Relaxed structures: In3AuSb4

In In3AuSb4, every Sb atom was replaced by P, As or Bi. Each began in the structure of In3AuSb4, and the atoms and the lattice relaxed within its symmetry.

In3AuSb4 (I-42m), relaxed in r2SCAN+SOC (our DFT code):
{"group": "I-42m", "cell": {"a": 6.368, "c": 13.24}, "sites": [["Au", "2b", 0, 0, 0.5], ["In", "2a", 0, 0, 0], ["In", "4d", 0, 0.5, 0.25], ["Sb", "8i", 0.2369, 0.2369, 0.621]]}

In3AuSb4 (I-42m), relaxed in vdW-DF (SIESTA):
{"group": "I-42m", "cell": {"a": 6.636, "c": 13.687}, "sites": [["Au", "2b", 0, 0, 0.5], ["In", "2a", 0, 0, 0], ["In", "4d", 0, 0.5, 0.25], ["Sb", "8i", 0.239, 0.239, 0.6217]]}

In3AuP4 (I-42m), relaxed in PBEsol (our DFT code):
{"group": "I-42m", "cell": {"a": 5.704, "c": 11.903}, "sites": [["Au", "2b", 0, 0, 0.5], ["In", "2a", 0, 0, 0], ["In", "4d", 0, 0.5, 0.25], ["P", "8i", 0.2375, 0.2375, 0.6209]]}

In3AuP4 (I-42m), relaxed in r2SCAN+SOC (our DFT code):
{"group": "I-42m", "cell": {"a": 5.727, "c": 11.96}, "sites": [["Au", "2b", 0, 0, 0.5], ["In", "2a", 0, 0, 0], ["In", "4d", 0, 0.5, 0.25], ["P", "8i", 0.2376, 0.2376, 0.6211]]}

In3AuP4 (I-42m), relaxed in HSE06 (our DFT code):
{"group": "I-42m", "cell": {"a": 5.69, "c": 12.131}, "sites": [["Au", "2b", 0, 0, 0.5], ["In", "2a", 0, 0, 0], ["In", "4d", 0, 0.5, 0.25], ["P", "8i", 0.2383, 0.2383, 0.6222]]}

In3AuAs4 (I-42m), relaxed in PBEsol (our DFT code):
{"group": "I-42m", "cell": {"a": 5.919, "c": 12.375}, "sites": [["As", "8i", 0.2383, 0.2383, 0.6213], ["Au", "2b", 0, 0, 0.5], ["In", "2a", 0, 0, 0], ["In", "4d", 0, 0.5, 0.25]]}

In3AuAs4 (I-42m), relaxed in r2SCAN+SOC (our DFT code):
{"group": "I-42m", "cell": {"a": 5.936, "c": 12.432}, "sites": [["As", "8i", 0.2386, 0.2386, 0.6217], ["Au", "2b", 0, 0, 0.5], ["In", "2a", 0, 0, 0], ["In", "4d", 0, 0.5, 0.25]]}

In3AuAs4 (I-42m), relaxed in HSE06 (our DFT code):
{"group": "I-42m", "cell": {"a": 5.904, "c": 12.605}, "sites": [["As", "8i", 0.2391, 0.2391, 0.6226], ["Au", "2b", 0, 0, 0.5], ["In", "2a", 0, 0, 0], ["In", "4d", 0, 0.5, 0.25]]}

In3AuBi4 (I-42m), relaxed in PBEsol (our DFT code):
{"group": "I-42m", "cell": {"a": 6.528, "c": 13.623}, "sites": [["Au", "2b", 0, 0, 0.5], ["Bi", "8i", 0.2372, 0.2372, 0.6209], ["In", "2a", 0, 0, 0], ["In", "4d", 0, 0.5, 0.25]]}

In3AuBi4 (I-42m), relaxed in r2SCAN+SOC (our DFT code):
{"group": "I-42m", "cell": {"a": 6.676, "c": 13.443}, "sites": [["Au", "2b", 0, 0, 0.5], ["Bi", "8i", 0.2381, 0.2381, 0.6202], ["In", "2a", 0, 0, 0], ["In", "4d", 0, 0.5, 0.25]]}

In3AuBi4 (I-42m), relaxed in HSE06 (our DFT code):
{"group": "I-42m", "cell": {"a": 6.523, "c": 13.865}, "sites": [["Au", "2b", 0, 0, 0.5], ["Bi", "8i", 0.2375, 0.2375, 0.6222], ["In", "2a", 0, 0, 0], ["In", "4d", 0, 0.5, 0.25]]}

In3AuBi4 (I-42m), relaxed in vdW-DF (SIESTA):
{"group": "I-42m", "cell": {"a": 6.849, "c": 14.139}, "sites": [["Au", "2b", 0, 0, 0.5], ["Bi", "8i", 0.2392, 0.2392, 0.6217], ["In", "2a", 0, 0, 0], ["In", "4d", 0, 0.5, 0.25]]}

In3AuBi4 (I-42m), held on the lattice of In3AuSb4, relaxed in r2SCAN (our DFT code):
{"group": "I-42m", "cell": {"a": 6.366, "c": 13.289}, "sites": [["Au", "2b", 0, 0, 0.5], ["Bi", "8i", 0.2394, 0.2394, 0.6217], ["In", "2a", 0, 0, 0], ["In", "4d", 0, 0.5, 0.25]]}

In3AuBi4 (I-42m), held on the lattice of In3AuSb4, relaxed in PBEsol (our DFT code):
{"group": "I-42m", "cell": {"a": 6.329, "c": 13.205}, "sites": [["Au", "2b", 0, 0, 0.5], ["Bi", "8i", 0.2392, 0.2392, 0.6214], ["In", "2a", 0, 0, 0], ["In", "4d", 0, 0.5, 0.25]]}

In3AuBi4 (I-42m), held on the lattice of In3AuSb4, relaxed in r2SCAN+SOC (our DFT code):
{"group": "I-42m", "cell": {"a": 6.368, "c": 13.239}, "sites": [["Au", "2b", 0, 0, 0.5], ["Bi", "8i", 0.2395, 0.2395, 0.6215], ["In", "2a", 0, 0, 0], ["In", "4d", 0, 0.5, 0.25]]}

In3AuBi4 (I-42m), held on the lattice of In3AuSb4, relaxed in HSE06 (our DFT code):
{"group": "I-42m", "cell": {"a": 6.323, "c": 13.436}, "sites": [["Au", "2b", 0, 0, 0.5], ["Bi", "8i", 0.2393, 0.2393, 0.6223], ["In", "2a", 0, 0, 0], ["In", "4d", 0, 0.5, 0.25]]}
